Relaxed structures: Cd3ZnSe3Te

In Cd3ZnSe3Te, one Te atom in 4 was replaced by Cl, Sb or Bi. All runs used one cell of 32 atoms, in which the atoms and the lattice relaxed.

Cl substituting for Te in Cd3ZnSe3Te (P3m1), 1 in 4, relaxed in PBEsol (VASP):
32
Lattice="8.6014 0 0 -4.3007 7.4522 -0.0003 0 -0.0006 14.0979" pbc="T T T"
Se 0 4.968 2.535
Se 2.15 1.242 2.636
Se 6.451 1.242 2.636
Se 4.301 4.969 2.636
Cd 0 0 3.459
Cd -2.125 3.741 3.462
Cd 2.125 3.741 3.462
Cd 0 7.421 3.464
Te -2.124 3.738 6.282
Te 2.124 3.738 6.282
Te 0 7.423 6.283
Cl 0 0.007 6.373
Zn 2.18 1.259 7.175
Zn 6.421 1.259 7.175
Zn 4.301 4.915 7.18
Zn 0 4.968 7.243
Se 2.131 1.23 9.6
Se 6.471 1.23 9.6
Se 4.301 4.989 9.602
Se 0 4.967 9.665
Cd 4.301 0.017 10.518
Cd 2.166 3.715 10.519
Cd 6.436 3.715 10.519
Cd 0 0 10.558
Se 0 0.001 13.184
Se 4.301 0.02 13.156
Se 2.166 3.717 13.157
Se 6.435 3.717 13.157
Cd 0 4.97 13.98
Cd 2.15 1.243 14.074
Cd 6.451 1.243 14.074
Cd 4.301 4.969 14.073

Sb substituting for Te in Cd3ZnSe3Te (P3m1), 1 in 4, spin-polarized, relaxed in PBEsol (VASP):
{"group": "P3m1", "cell": {"a": 8.557, "c": 14.184}, "sites": [["Cd", "1a", 0, 0, 0.2528], ["Cd", "1a", 0, 0, 0.7467], ["Cd", "1b", "1/3", "2/3", 0.0004], ["Cd", "3d", 0.0023, 0.5012, 0.7485], ["Cd", "3d", 0.3335, 0.1668, 0.9966], ["Cd", "3d", 0.5017, 0.0033, 0.247], ["Sb", "1a", 0, 0, 0.4454], ["Se", "1a", 0, 0, 0.9324], ["Se", "1b", "1/3", "2/3", 0.186], ["Se", "1b", "1/3", "2/3", 0.6811], ["Se", "3d", 0.0017, 0.5009, 0.9337], ["Se", "3d", 0.3318, 0.1659, 0.182], ["Se", "3d", 0.3353, 0.1677, 0.6844], ["Te", "3d", 0.501, 0.0019, 0.4465], ["Zn", "1b", "1/3", "2/3", 0.5082], ["Zn", "3d", 0.3283, 0.1642, 0.5126]]}

Bi substituting for Te in Cd3ZnSe3Te (P3m1), 1 in 4, spin-polarized, relaxed in PBEsol (VASP):
{"group": "P3m1", "cell": {"a": 8.576, "c": 14.208}, "sites": [["Bi", "1a", 0, 0, 0.4438], ["Cd", "1a", 0, 0, 0.2466], ["Cd", "1a", 0, 0, 0.7463], ["Cd", "1b", "1/3", "2/3", 0.0014], ["Cd", "3d", 0.0032, 0.5016, 0.7491], ["Cd", "3d", 0.334, 0.167, 0.9956], ["Cd", "3d", 0.5017, 0.0035, 0.2469], ["Se", "1a", 0, 0, 0.9322], ["Se", "1b", "1/3", "2/3", 0.1867], ["Se", "1b", "1/3", "2/3", 0.6813], ["Se", "3d", 0.0027, 0.5013, 0.934], ["Se", "3d", 0.3341, 0.1671, 0.1808], ["Se", "3d", 0.3361, 0.168, 0.6859], ["Te", "3d", 0.5006, 0.0012, 0.4465], ["Zn", "1b", "1/3", "2/3", 0.5086], ["Zn", "3d", 0.3355, 0.1677, 0.5146]]}
